CuSnTe2 (R-3m)

CuSnTe2 was derived from MgSnTe2 (R-3m) by replacing Mg by Cu.

How was it computed?
Structure relaxed by r2SCAN in our DFT code. Relaxed separately: PBEsol (our DFT code).

Computing times, on virtual CPUs of a shared AMD EPYC server
Method | k-points | One run
r2SCAN (our DFT code) | 9×9×9 | 42 s on 1 CPU
PBEsol (our DFT code) | 9×9×9 | 32 s on 1 CPU
mBEEF (VASP) | 9×9×9 | not given
rSCAN (GPAW) | 9×9×9 | not given
HSE06 (our DFT code) | 7×7×7 | 38 s on 4 CPUs
One run is the wall time to compute the 4-atom cell from scratch, at fixed geometry with those k-points, plus any analysis of its bands, orbitals and charges, which differs between methods.

The plasma energy is the unscreened one, from the bands' slopes on the Fermi surface, which was sampled on a fine grid of its own, and not on the k-mesh. It is not the plasmon's energy, which is shifted by transitions between bands. Among metals that have been measured, Drude fits to optical data mostly come within 10% of such values for simple and noble metals. They are up to about 40% lower for transition metals and their compounds, and lower still for strongly correlated ones. The mean over directions is a root mean square. The resistivity is only the part that phonons cause in a perfect, ordered crystal, by the Boltzmann equation with harmonic phonons and no thermal expansion. In tests, half of 74 compounds measured 1.1 to 2 times r2SCAN's value, or 1.2 to 2.1 times PBEsol's, in part from their defects. A quarter measured more, carbides often several times as much, and a few about a third less than was computed. The mean over directions is the inverse of the mean conductivity, and is near a polycrystal's value.

Where are the atoms?
{"space_group": "R-3m (No. 166, hexagonal axes)", "abc_angstrom": [4.161, 4.161, 20.294], "angles": [90, 90, 120], "sites": [["Cu", "3a", 0, 0, 0], ["Sn", "3b", 0, 0, 0.5], ["Te", "6c", 0, 0, 0.2606]]}

What does the calculation predict?
Property | r2SCAN | PBEsol
Formation energy (eV/atom) | −0.109 | −0.119
Volume per atom (Å³) | 25.35 | 24.40
Resistivity from phonons at 300 K (mean over directions), in μΩ cm | 25.5 | 23.2
Drude plasma energy (mean over directions), in eV | 4.95 | 5.38

It has no band gap in r2SCAN. It has none in HSE06 either.

What is known of its stability?
At 0 K, r2SCAN finds no imaginary vibration in a supercell of 256 atoms.